Crystal record: Fe10SiGe (C2/m)

This crystal was derived from Fe5Si (P-3m1) by replacing 50% of the Si by Ge in an ordered pattern.

Method
The geometry is from PBEsol (420 eV cutoff) under symmetry constraints. Values from the hybrid HSE06, the machine-learned potential SevenNet-l3i5 and r2SCAN follow a separate relaxation.

Computing times, on virtual CPUs of a shared AMD EPYC server
Method | k-points | One run
PBEsol | 8×8×8 | 2.3 min on 2 CPUs
r2SCAN | 8×8×8 | 2.6 min on 4 CPUs
HSE06 | 8×8×8 | 3.9 min on 16 CPUs
SevenNet-l3i5 | n/a | under 1 s on 1 CPU
PBEsol+DMFT (w2dynamics) | 10×10×10 | not given
One run is the wall time to compute the 12-atom cell from scratch, at fixed geometry with those k-points, plus any analysis of its bands, orbitals and charges, which differs between methods. DMFT's k-points and times are for primitive cells, which can have fewer atoms, and one run covers its bands and all the iterations of its loop.

HSE06 tends to make a metal's bands too wide and its moments too large, so a GGA is often nearer to measurement. The density of states is a broadened average over interpolated bands, and can be 20% or more from the value at the Fermi level itself. Bulk Fe10SiGe was computed with parallel spins. At its relaxed geometry under PBEsol, one antiparallel start ends about 25 meV per magnetic atom higher, and no other order was tried.

Structure
Monoclinic, C2/m (No. 12), with a = 11.853 Å, b = 3.949 Å, c = 6.845 Å, β = 125.2°
Ge 2a (0, 0, 0)
Si 2d (0, 1/2, 1/2)
Fe 4i (0.2525, 0, 0.252), 4i (0.1664, 0, 0.500), 4i (0.3335, 0, 0.001), 4i (0.0847, 0, 0.748), 4i (0.5858, 0, 0.256)

Stability
At 0 K, PBEsol finds no imaginary vibration at the zone centre.

Properties
Property | Method and value
Formation energy (eV/atom) | PBEsol gives −0.179, SevenNet-l3i5 gives −0.211
Spin moment per atom (μB) | PBEsol gives 1.60, HSE06 gives 2.35, r2SCAN gives 2.12
Volume per atom (Å³) | PBEsol gives 10.90, SevenNet-l3i5 gives 11.42
Bulk modulus (GPa) | PBEsol gives 224, SevenNet-l3i5 gives 182
Density of states within 0.4 eV of E_F (states/eV per atom) | PBEsol gives 0.86, HSE06 gives 0.25, r2SCAN gives 0.57
Shear modulus (GPa) | PBEsol gives 91, SevenNet-l3i5 gives 60
Debye temperature from elasticity (K) | PBEsol gives 496, SevenNet-l3i5 gives 409

It has no band gap in PBEsol, and the states at the Fermi level are mainly Fe d. It has none in HSE06 either. Dynamical mean-field theory (PBEsol+DMFT in w2dynamics; U = 6.6 eV and J = 0.82 eV on Fe d) describes the paramagnet at 600 K. Such results depend on U and J. The paramagnet is a bad metal, in which d electrons of Fe scatter too strongly to form quasiparticles, so it has no mass enhancement. It has unscreened d moments of up to 2.3 μB.